Relaxed structures: KCuO

In KCuO, a fraction x of the K atoms was replaced by Rb. Every composition used one cell of 12 atoms with 4 of these sites, and the atoms and the lattice relaxed.

KCuO (Cmcm), relaxed in HSE06:
{"group": "Cmcm", "cell": {"a": 5.15, "b": 10.191, "c": 5.034}, "sites": [["Cu", "4a", 0, 0, 0], ["K", "4c", 0, 0.2975, 0.75], ["O", "4c", 0, 0.1291, 0.25]]}

KCuO (Cmcm), relaxed in r2SCAN+D4:
{"group": "Cmcm", "cell": {"a": 5.2, "b": 9.953, "c": 4.863}, "sites": [["Cu", "4a", 0, 0, 0], ["K", "4c", 0, 0.3011, 0.75], ["O", "4c", 0, 0.1357, 0.25]]}

KCuO (Cmcm), relaxed in HSE12s:
{"group": "Cmcm", "cell": {"a": 5.082, "b": 10.199, "c": 5.049}, "sites": [["Cu", "4a", 0, 0, 0], ["K", "4c", 0, 0.2956, 0.75], ["O", "4c", 0, 0.1278, 0.25]]}

RbK3Cu4O4 (Imm2), relaxed in PBEsol:
{"group": "Imm2", "cell": {"a": 5.287, "b": 9.784, "c": 10.035}, "sites": [["Cu", "4d", 0, 0.1254, 0.002], ["Cu", "4d", 0, 0.3751, 0.9976], ["K", "2a", 0, 0, 0.3019], ["K", "4d", 0, 0.2513, 0.6981], ["O", "2a", 0, 0, 0.8695], ["O", "2b", 0, 0.5, 0.8634], ["O", "4d", 0, 0.252, 0.1336], ["Rb", "2b", 0, 0.5, 0.3023]]}

RbK3Cu4O4 (Imm2), relaxed in r2SCAN:
{"group": "Imm2", "cell": {"a": 5.314, "b": 9.795, "c": 10.094}, "sites": [["Cu", "4d", 0, 0.125, 0.0024], ["Cu", "4d", 0, 0.3746, 0.998], ["K", "2b", 0, 0.5, 0.6985], ["K", "4d", 0, 0.2492, 0.3017], ["O", "2a", 0, 0, 0.1361], ["O", "2b", 0, 0.5, 0.1301], ["O", "4d", 0, 0.2482, 0.867], ["Rb", "2a", 0, 0, 0.697]]}

RbK3Cu4O4 (Imm2), relaxed in r2SCAN+D4:
{"group": "Imm2", "cell": {"a": 5.298, "b": 9.759, "c": 10.027}, "sites": [["Cu", "4d", 0, 0.125, 0.0024], ["Cu", "4d", 0, 0.3747, 0.9981], ["K", "2b", 0, 0.5, 0.698], ["K", "4d", 0, 0.2494, 0.3021], ["O", "2a", 0, 0, 0.1372], ["O", "2b", 0, 0.5, 0.1314], ["O", "4d", 0, 0.2483, 0.8658], ["Rb", "2a", 0, 0, 0.6963]]}

RbK3Cu4O4 (Imm2), relaxed in HSE12s:
{"group": "Imm2", "cell": {"a": 5.162, "b": 10.153, "c": 10.283}, "sites": [["Cu", "4d", 0, 0.1246, 0.003], ["Cu", "4d", 0, 0.3741, 0.9968], ["K", "2b", 0, 0.5, 0.7021], ["K", "4d", 0, 0.2473, 0.2975], ["O", "2a", 0, 0, 0.1301], ["O", "2b", 0, 0.5, 0.1209], ["O", "4d", 0, 0.2467, 0.8736], ["Rb", "2a", 0, 0, 0.7051]]}

RbKCu2O2 (Amm2), relaxed in HSE06:
{"group": "Amm2", "cell": {"a": 5.067, "b": 5.333, "c": 10.328}, "sites": [["Cu", "4c", 0.2508, 0, 0.0001], ["K", "2b", 0.5, 0, 0.3004], ["O", "2a", 0, 0, 0.1262], ["O", "2b", 0.5, 0, 0.873], ["Rb", "2a", 0, 0, 0.7001]]}

RbKCu2O2 (Amm2), relaxed in PBEsol:
{"group": "Amm2", "cell": {"a": 4.899, "b": 5.383, "c": 10.08}, "sites": [["Cu", "4c", 0.2505, 0, 0.0005], ["K", "2b", 0.5, 0, 0.3026], ["O", "2a", 0, 0, 0.133], ["O", "2b", 0.5, 0, 0.8674], ["Rb", "2a", 0, 0, 0.6959]]}

RbKCu2O2 (Amm2), relaxed in r2SCAN:
{"group": "Amm2", "cell": {"a": 4.907, "b": 5.413, "c": 10.15}, "sites": [["Cu", "4c", 0.2506, 0, 0.0007], ["K", "2b", 0.5, 0, 0.3024], ["O", "2a", 0, 0, 0.1325], ["O", "2b", 0.5, 0, 0.8683], ["Rb", "2a", 0, 0, 0.6956]]}

RbKCu2O2 (Amm2), relaxed in r2SCAN+D4:
{"group": "Amm2", "cell": {"a": 4.889, "b": 5.398, "c": 10.082}, "sites": [["Cu", "4c", 0.2506, 0, 0.0007], ["K", "2b", 0.5, 0, 0.303], ["O", "2a", 0, 0, 0.1337], ["O", "2b", 0.5, 0, 0.8671], ["Rb", "2a", 0, 0, 0.6948]]}

RbKCu2O2 (Amm2), relaxed in HSE12s:
{"group": "Amm2", "cell": {"a": 5.085, "b": 5.258, "c": 10.339}, "sites": [["Cu", "4c", 0.2509, 0, 0.9999], ["K", "2b", 0.5, 0, 0.299], ["O", "2a", 0, 0, 0.1244], ["O", "2b", 0.5, 0, 0.8742], ["Rb", "2a", 0, 0, 0.7026]]}

Rb3KCu4O4 (Imm2), relaxed in PBEsol:
{"group": "Imm2", "cell": {"a": 5.46, "b": 9.821, "c": 10.136}, "sites": [["Cu", "4d", 0, 0.1251, 0.0021], ["Cu", "4d", 0, 0.3753, 0.9985], ["K", "2a", 0, 0, 0.3027], ["O", "2a", 0, 0, 0.8708], ["O", "2b", 0, 0.5, 0.866], ["O", "4d", 0, 0.2516, 0.1319], ["Rb", "2b", 0, 0.5, 0.3054], ["Rb", "4d", 0, 0.2502, 0.695]]}

Rb3KCu4O4 (Imm2), relaxed in r2SCAN:
{"group": "Imm2", "cell": {"a": 5.491, "b": 9.839, "c": 10.218}, "sites": [["Cu", "4d", 0, 0.125, 0.0022], ["Cu", "4d", 0, 0.3753, 0.9986], ["K", "2a", 0, 0, 0.3022], ["O", "2a", 0, 0, 0.8718], ["O", "2b", 0, 0.5, 0.8669], ["O", "4d", 0, 0.2516, 0.1311], ["Rb", "2b", 0, 0.5, 0.3058], ["Rb", "4d", 0, 0.2497, 0.6947]]}

Rb3KCu4O4 (Imm2), relaxed in r2SCAN+D4:
{"group": "Imm2", "cell": {"a": 5.477, "b": 9.802, "c": 10.148}, "sites": [["Cu", "4d", 0, 0.125, 0.0022], ["Cu", "4d", 0, 0.3753, 0.9986], ["K", "2a", 0, 0, 0.3028], ["O", "2a", 0, 0, 0.8706], ["O", "2b", 0, 0.5, 0.8658], ["O", "4d", 0, 0.2515, 0.1324], ["Rb", "2b", 0, 0.5, 0.3067], ["Rb", "4d", 0, 0.2496, 0.6939]]}

Rb3KCu4O4 (Imm2), relaxed in HSE12s:
{"group": "Imm2", "cell": {"a": 5.335, "b": 10.203, "c": 10.398}, "sites": [["Cu", "4d", 0, 0.1254, 0.0027], ["Cu", "4d", 0, 0.3758, 0.9973], ["K", "2a", 0, 0, 0.3005], ["O", "2a", 0, 0, 0.8797], ["O", "2b", 0, 0.5, 0.8719], ["O", "4d", 0, 0.2529, 0.1236], ["Rb", "2b", 0, 0.5, 0.2989], ["Rb", "4d", 0, 0.2512, 0.7009]]}

RbCuO (Cmcm), relaxed in HSE06:
{"group": "Cmcm", "cell": {"a": 5.494, "b": 10.437, "c": 5.089}, "sites": [["Cu", "4a", 0, 0, 0], ["O", "4c", 0, 0.1246, 0.25], ["Rb", "4c", 0, 0.3026, 0.75]]}

RbCuO (Cmcm), relaxed in PBEsol:
{"group": "Cmcm", "cell": {"a": 5.533, "b": 10.184, "c": 4.918}, "sites": [["Cu", "4a", 0, 0, 0], ["O", "4c", 0, 0.131, 0.25], ["Rb", "4c", 0, 0.3058, 0.75]]}

RbCuO (Cmcm), relaxed in r2SCAN:
{"group": "Cmcm", "cell": {"a": 5.566, "b": 10.278, "c": 4.929}, "sites": [["Cu", "4a", 0, 0, 0], ["O", "4c", 0, 0.1299, 0.25], ["Rb", "4c", 0, 0.306, 0.75]]}

RbCuO (Cmcm), relaxed in r2SCAN+D4:
{"group": "Cmcm", "cell": {"a": 5.553, "b": 10.207, "c": 4.91}, "sites": [["Cu", "4a", 0, 0, 0], ["O", "4c", 0, 0.1311, 0.25], ["Rb", "4c", 0, 0.3068, 0.75]]}

RbCuO (Cmcm), relaxed in HSE12s:
{"group": "Cmcm", "cell": {"a": 5.42, "b": 10.442, "c": 5.107}, "sites": [["Cu", "4a", 0, 0, 0], ["O", "4c", 0, 0.1233, 0.25], ["Rb", "4c", 0, 0.3006, 0.75]]}
